MnWIr6 (P-6m2)

MnWIr6 was modelled from WIr3 (P63/mmc) by replacing 50% of the W by Mn in an ordered pattern.

r2SCAN: meta-GGA DFT (our DFT code), gave the structure
HSE06: hybrid DFT (our DFT code), relaxed for itself
PBEsol: plane-wave DFT (our DFT code), relaxed for itself

Computing times, on virtual CPUs of a shared AMD EPYC server
Method | k-points | One run
r2SCAN (our DFT code) | 8×8×8 | 2.5 min on 1 CPU
PBEsol (our DFT code) | 8×8×8 | 1.7 min on 1 CPU
r2SCAN (our DFT code, second run) | 8×8×8 | 77 s on 1 CPU
HSEsol (our DFT code) | 7×7×7 | 76 s on 12 CPUs
HSE06 (our DFT code) | 7×7×7 | 76 s on 12 CPUs
PBEsol+DMFT (w2dynamics) | 12×10×10 | not given
One run is the wall time to compute the 8-atom cell from scratch, at fixed geometry with those k-points, plus any analysis of its bands, orbitals and charges, which differs between methods. DMFT's k-points and times are for primitive cells, which can have fewer atoms, and one run covers its bands and all the iterations of its loop.

r2SCAN tends to overstate a metal's moments. The formation energy's elemental references include antiferromagnetic fcc Mn. HSE06 tends to make a metal's bands too wide and its moments too large, so a GGA is often nearer to measurement. Bulk MnWIr6 was computed with parallel spins. At its relaxed geometry under PBEsol, the lower of two antiparallel starts ends about 55 meV per magnetic atom lower, so the moment, gap and stability given are not the ground state's. That test may not hold for r2SCAN, which finds much larger moments.

The crystal is hexagonal (P-6m2). Its primitive cell in fractional coordinates:
a, b, c = 5.48, 5.48, 4.375 Å; α, β, γ = 90°, 90°, 120°
Mn 0.3333 0.6667 0.25
W 0.6667 0.3333 0.75
Ir 0.8345 0.669 0.25
Ir 0.1675 0.335 0.75
Ir 0.1675 0.8325 0.75
Ir 0.8345 0.1655 0.25
Ir 0.331 0.1655 0.25
Ir 0.665 0.8325 0.75

At 0 K, PBEsol finds no imaginary vibration at the zone centre. Its r2SCAN energy of mixing from WIr3 and MnIr3 in the P63/mmc structure is −26 meV/atom.

Property | r2SCAN | HSE06 | PBEsol
Formation energy (eV/atom) | −0.295 | −0.310 | −0.247
Spin moment per atom (μB) | 0.35 | 0.40 | 0.28
Volume per atom (Å³) | 14.22 | 14.15 | 13.92
Bulk modulus (GPa) | 333 | 341 | 350

It has no band gap in r2SCAN, and the states at the Fermi level are mainly Ir d. It has none in HSEsol or HSE06 either. VdW-DF2 in the program VASP disagrees on the volume per atom, giving 15.60 Å³. Dynamical mean-field theory (PBEsol+DMFT in w2dynamics; U = 6 eV and J = 0.76 eV on Mn d) describes the paramagnet at 600 K. Such results depend on U and J. The paramagnet is a bad metal, in which d electrons of Mn scatter too strongly to form quasiparticles, so it has no mass enhancement. It has unscreened d moments of up to 2.6 μB.